Relaxed structures: HfTi2VO8

Biaxial strain was applied to HfTi2VO8 in the (100) plane. Positive strain is tensile. Indices refer to the conventional cell of the ordered crystal (C222). On the tetragonal axes of the simpler crystal in which V and Hf aren't told apart, (100) is of the type {110}. The atoms and the rest of the lattice relaxed, so that the only stress is the imposed one.

HfTi2VO8 (C222), spin-polarized, unstable to distortion according to a learned potential, relaxed in PBEsol (VASP):
{"group": "C222", "cell": {"a": 5.391, "b": 9.718, "c": 5.396}, "sites": [["Hf", "2c", 0, 0.5, 0.5], ["O", "4g", 0, 0.204, 0], ["O", "4h", 0, 0.2865, 0.5], ["O", "8l", 0.2425, 0.0459, 0.2385], ["Ti", "4k", 0.25, 0.25, 0.2459], ["V", "2a", 0, 0, 0]]}

HfTi2VO8 (C222), -0.8% biaxial strain in the (100) plane, spin-polarized, relaxed in r2SCAN (VASP):
{"group": "C222", "cell": {"a": 5.474, "b": 9.622, "c": 5.384}, "sites": [["Hf", "2c", 0, 0.5, 0.5], ["O", "4g", 0, 0.2034, 0], ["O", "4h", 0, 0.2841, 0.5], ["O", "8l", 0.2446, 0.0461, 0.2402], ["Ti", "4k", 0.25, 0.25, 0.2477], ["V", "2a", 0, 0, 0]]}

HfTi2VO8 (C222), -0.8% biaxial strain in the (100) plane, spin-polarized, relaxed in PBEsol (VASP):
{"group": "C222", "cell": {"a": 5.44, "b": 9.64, "c": 5.353}, "sites": [["Hf", "2c", 0, 0.5, 0.5], ["O", "4g", 0, 0.2049, 0], ["O", "4h", 0, 0.2853, 0.5], ["O", "8l", 0.2425, 0.045, 0.2386], ["Ti", "4k", 0.25, 0.25, 0.2459], ["V", "2a", 0, 0, 0]]}

HfTi2VO8 (C222), +0.8% biaxial strain in the (100) plane, spin-polarized, relaxed in r2SCAN (VASP):
{"group": "C222", "cell": {"a": 5.375, "b": 9.778, "c": 5.471}, "sites": [["Hf", "2c", 0, 0.5, 0.5], ["O", "4g", 0, 0.2018, 0], ["O", "4h", 0, 0.2865, 0.5], ["O", "8l", 0.2443, 0.048, 0.2403], ["Ti", "4k", 0.25, 0.25, 0.2478], ["V", "2a", 0, 0, 0]]}

HfTi2VO8 (C222), +0.8% biaxial strain in the (100) plane, spin-polarized, relaxed in PBEsol (VASP):
{"group": "C222", "cell": {"a": 5.341, "b": 9.796, "c": 5.439}, "sites": [["Hf", "2c", 0, 0.5, 0.5], ["O", "4g", 0, 0.2032, 0], ["O", "4h", 0, 0.2877, 0.5], ["O", "8l", 0.2424, 0.0468, 0.2384], ["Ti", "4k", 0.25, 0.25, 0.2459], ["V", "2a", 0, 0, 0]]}

HfTi2VO8 (C222), +1.6% biaxial strain in the (100) plane, spin-polarized, relaxed in r2SCAN (VASP):
{"group": "C222", "cell": {"a": 5.326, "b": 9.855, "c": 5.514}, "sites": [["Hf", "2c", 0, 0.5, 0.5], ["O", "4g", 0, 0.2011, 0], ["O", "4h", 0, 0.2877, 0.5], ["O", "8l", 0.2441, 0.049, 0.2404], ["Ti", "4k", 0.25, 0.25, 0.2478], ["V", "2a", 0, 0, 0]]}

HfTi2VO8 (C222), +1.6% biaxial strain in the (100) plane, spin-polarized, relaxed in PBEsol (VASP):
{"group": "C222", "cell": {"a": 5.292, "b": 9.874, "c": 5.482}, "sites": [["Hf", "2c", 0, 0.5, 0.5], ["O", "4g", 0, 0.2024, 0], ["O", "4h", 0, 0.289, 0.5], ["O", "8l", 0.2424, 0.0477, 0.2384], ["Ti", "4k", 0.25, 0.25, 0.2459], ["V", "2a", 0, 0, 0]]}

HfTi2VO8 (C222), +1.6% biaxial strain in the (100) plane, other dimensions held, spin-polarized, relaxed in r2SCAN (VASP):
{"group": "C222", "cell": {"a": 5.425, "b": 9.855, "c": 5.514}, "sites": [["Hf", "2c", 0, 0.5, 0.5], ["O", "4g", 0, 0.2007, 0], ["O", "4h", 0, 0.2874, 0.5], ["O", "8l", 0.2446, 0.0489, 0.2408], ["Ti", "4k", 0.25, 0.25, 0.2482], ["V", "2a", 0, 0, 0]]}

HfTi2VO8 (C222), +1.6% biaxial strain in the (100) plane, other dimensions held, spin-polarized, relaxed in PBEsol (VASP):
{"group": "C222", "cell": {"a": 5.391, "b": 9.874, "c": 5.482}, "sites": [["Hf", "2c", 0, 0.5, 0.5], ["O", "4g", 0, 0.2021, 0], ["O", "4h", 0, 0.2887, 0.5], ["O", "8l", 0.2426, 0.0476, 0.2387], ["Ti", "4k", 0.25, 0.25, 0.2461], ["V", "2a", 0, 0, 0]]}
